Monoclinic Ta5Pt3Si8 from first principles

Ta5Pt3Si8 was derived from Ti5Pt3Si8 (Pm; itself made from TiSi by substitution) by replacing Ti by Ta.

Method
Structure relaxed by r2SCAN in the program VASP. Also run on that structure: all-electron LDA (FLEUR). Relaxed separately: PBEsol (VASP) and the machine-learned potential PET-OMAD-S.

Computing times, on virtual CPUs of a shared Intel Xeon server
Method | k-points | One run
r2SCAN (VASP) | 5×8×3 | not given
r2SCAN (GPAW) | 5×8×3 | 7.6 min on 8 CPUs
PBEsol (VASP) | 5×8×3 | not given
LDA (FLEUR) | 5×8×3 | not given
LAK (VASP) | 5×8×3 | not given
PET-OMAD-S | n/a | under 1 s on 1 CPU
One run is the wall time to compute the 16-atom cell from scratch, at fixed geometry with those k-points, plus any analysis of its bands, orbitals and charges, which differs between methods.

The density of states is a broadened average over interpolated bands, and can be 20% or more from the value at the Fermi level itself.

Properties
Method | Formation energy (eV/atom) | Volume per atom (Å³) | Bulk modulus (GPa) | Density of states within 0.4 eV of E_F (states/eV per atom)
r2SCAN | −0.380 | 15.08 | n/a | 0.36
PBEsol | −0.459 | 14.91 | n/a | 0.38
PET-OMAD-S | −0.462 | 14.93 | 183 | n/a
LDA | n/a | n/a | n/a | 0.40

It has no band gap in r2SCAN.

Stability
At 0 K, PET-OMAD-S finds no imaginary vibration in a supercell of 64 atoms.

Structure
The crystal is monoclinic (Pm). Its primitive cell in POSCAR format:
Ta5Pt3Si8
1.0
6.6002 0 0.2471
0 3.532 0
0.4045 0 10.3646
Si Ta Pt
8 5 3
Direct
0.7077 0 0.4603
0.3351 0.5 0.1212
0.8751 0.5 0.1948
0.1894 0 0.2861
0.4551 0 0.9482
0.4962 0.5 0.5885
0.9188 0.5 0.6492
0.9823 0 0.7908
0.4845 0.5 0.3469
0.0721 0 0.0338
0.2581 0.5 0.8127
0.7646 0.5 0.9234
0.2155 0 0.575
0.6528 0 0.1346
0.979 0.5 0.4172
0.6136 0 0.7174